Crystal record: Mg2CdZnS4 (P4/mmm)

Mg2CdZnS4 was derived from Mg2CdZnO4 (P4/mmm; itself made from Mg3ZnO4 by substitution) by replacing O by S.

We optimised the atoms and lattice with plane-wave r2SCAN in our DFT code, keeping the symmetry. For comparison we relaxed it with PBEsol (our DFT code) and the machine-learned potential SevenNet-l3i5.

Computing times, on virtual CPUs of a shared Intel Xeon (Granite Rapids) server
Method | k-points | One run
r2SCAN (our DFT code) | 7×7×7 | 75 s on 1 CPU
r2SCAN (VASP) | 7×7×7 | not given
PBEsol (our DFT code) | 7×7×7 | 49 s on 1 CPU
r2SCAN+rVV10 (our DFT code) | 7×7×7 | 32 s on 1 CPU
SevenNet-l3i5 | n/a | under 1 s on 1 CPU
One run is the wall time to compute the 8-atom cell from scratch, at fixed geometry with those k-points, plus any analysis of its bands, orbitals and charges, which differs between methods.

A machine-learned potential finds that this structure, once disturbed, distorts and gains at least 14 meV per atom. The density of states is a broadened average over interpolated bands, and can be 20% or more from the value at the Fermi level itself. The orbitals' densities at the program's own Fermi level add up to more than the r2SCAN density of states. Two such values in three are over 10% too low, and some by half. The formation energy's elemental references include the S8 molecule.

data_Mg2CdZnS4
_symmetry_space_group_name_H-M 'P4/mmm'
_symmetry_Int_Tables_number 123
_cell_length_a 5.249
_cell_length_b 5.249
_cell_length_c 5.256
_cell_angle_alpha 90
_cell_angle_beta 90
_cell_angle_gamma 90
loop_
_atom_site_label
_atom_site_fract_x
_atom_site_fract_y
_atom_site_fract_z
S1 0 0.5 0
S2 0.5 0.5 0.5
S3 0 0 0.5
Mg1 0 0.5 0.5
Zn1 0 0 0
Cd1 0.5 0.5 0

At 0 K, PBEsol finds it unstable, with imaginary vibration at the zone centre (down to 34i cm⁻¹).

Property | r2SCAN | PBEsol | SevenNet-l3i5
Formation energy (eV/atom) | −1.170 | −0.996 | −0.932
Volume per atom (Å³) | 18.10 | 17.72 | 18.56
Bulk modulus (GPa) | n/a | n/a | 75
Density of states at E_F (states/eV per atom) | 0.02 | 0.06 | n/a
Highest phonon at Γ (cm⁻¹) | n/a | 296 | 262

It has no band gap in r2SCAN.